Computed properties of Ga4B2P4SbAs (C222)

Ga4B2P4SbAs was modelled from Al2BP2As (I-4m2; itself made from AlP by substitution) by replacing Al by Ga, then replacing 50% of the As by Sb in an ordered pattern.

Method
r2SCAN: meta-GGA DFT (VASP), gave the structure
HSE06: hybrid DFT (VASP), at the r2SCAN geometry
PBEsol: plane-wave DFT (VASP), relaxed for itself

Computing times, on virtual CPUs of a shared Intel Xeon server
Method | k-points | One run
r2SCAN (VASP) | 6×6×6 | 3.5 min on 4 CPUs
PBEsol (VASP) | 6×6×6 | 3.2 min on 2 CPUs
r2SCAN+rVV10 (VASP) | 6×6×6 | 12 min on 2 CPUs
HSE06 (VASP) | 3×3×3 | 4.3 min on 16 CPUs
One run is the wall time to compute the 12-atom cell from scratch, at fixed geometry with those k-points, plus any analysis of its bands, orbitals and charges, which differs between methods.

Spin-orbit coupling is left out of the properties listed below, though the crystal holds Sb. The formation energy's elemental references include orthorhombic P.

Structure
The crystal is orthorhombic (C222). Its primitive cell in POSCAR format:
Ga4B2P4SbAs
1.0
3.7085 3.7085 0
3.7069 -3.7069 0
1.8543 1.8543 -8.166
B Ga P Sb As
2 4 4 1 1
Direct
0 0.9931 0
0.5 0.5069 0
0.8587 0.4888 0.3029
0.3385 0.0112 0.3029
0.6615 0.0112 0.6971
0.1413 0.4888 0.6971
0.1847 0.75 0.1307
0.6857 0.25 0.1286
0.8153 0.75 0.8693
0.3143 0.25 0.8714
0.5 0.75 0.5
0 0.25 0.5

Properties
Method | Band gap (eV) | Formation energy (eV/atom) | Volume per atom (Å³) | Harmonic-mean electron mass (m_e)
r2SCAN | 0.38 | −0.136 | 18.71 | 0.314
HSE06 | 0.85 | n/a | n/a | n/a
PBEsol | 0.00 | −0.057 | 18.48 | n/a

In r2SCAN the valence edge is mainly P p, Sb p and As p; the conduction edge is mainly B p.

Stability
At 0 K, the machine-learned potential MACE-MPA-0 finds no imaginary vibration in a supercell of 48 atoms. Its r2SCAN energy of mixing from Ga2BP2As and Ga2BP2Sb in the I-4m2 structure is +6 meV/atom.